TiCo5Ge4 (P4/mmm)

This crystal was derived from TiCo5Al4 (P4/mmm) by replacing Al by Ge.

Method
Structure relaxed by PBEsol in the program VASP. Relaxed separately: the machine-learned potential PET-OMat-S.

Computing times, on virtual CPUs of a shared Intel Xeon server
Method | k-points | One run
PBEsol (VASP) | 12×12×3 | not given
PET-OMat-S | n/a | under 1 s on 1 CPU
PBEsol+DMFT (w2dynamics) | 12×12×2 | 9.9 min on 16 CPUs
One run is the wall time to compute the 10-atom cell from scratch, at fixed geometry with those k-points, plus any analysis of its bands, orbitals and charges, which differs between methods. DMFT's k-points and times are for primitive cells, which can have fewer atoms, and one run covers its bands and all the iterations of its loop.

Optical values are for the mean permittivity over polarisations, from direct transitions, broadened by 0.1 eV or more, and lack excitons, local fields and phonons. They have a k-mesh of their own (16×16×4), which can leave them a few per cent off. Free electrons have Gaussian fillings of 0.2 eV here, and an assumed damping of 0.1 eV. In tests on known metals, the reflectance of orange or red light was typically 5 points off, but up to 30 in coloured ones such as copper and gold. In tests on known crystals, the index and extinction at 193 nm were typically 0.1 off, and at times 0.6. The density of states is a broadened average over interpolated bands, and can be 20% or more from the value at the Fermi level itself. The spins were started parallel, and another order may lie lower.

Structure
The crystal is tetragonal (P4/mmm). Its primitive cell in POSCAR format:
TiCo5Ge4
1.0
2.0783 0 2.0783
2.0783 0 -2.0783
0 13.9551 0
Ge Ti Co
4 1 5
Direct
0 0 0.1972
0 0 0.8028
0 0 0.3989
0 0 0.6011
0 0 0
0.5 0.5 0.5
0.5 0.5 0.0995
0.5 0.5 0.9005
0.5 0.5 0.2985
0.5 0.5 0.7015

Properties
Property | Method and value
Formation energy (eV/atom) | PBEsol gives −0.212, PET-OMat-S gives −0.143
Spin moment per atom (μB) | PBEsol gives 0.28
Volume per atom (Å³) | PBEsol gives 12.06, PET-OMat-S gives 12.66
Reflectance at 589 nm (%) | PBEsol gives 53.3
Refractive index at 589 nm | PBEsol gives 3.45
Extinction coefficient at 193 nm | PBEsol gives 3.04
Bulk modulus (GPa) | PET-OMat-S gives 147
Density of states at E_F (states/eV per atom) | PBEsol gives 0.84

It has no band gap in PBEsol, and the states at the Fermi level are mainly Co d. Dynamical mean-field theory (PBEsol+DMFT in w2dynamics; U = 7.3 eV and J = 0.88 eV on Co d; U = 3.7 eV and J = 0.57 eV on Ti d) describes the paramagnet at 600 K. Such results depend on U and J. The paramagnet is a Fermi liquid. It has a mass enhancement of 1.6 and no large unscreened d moment.

Stability
At 0 K, PET-OMat-S finds no imaginary vibration in a supercell of 40 atoms.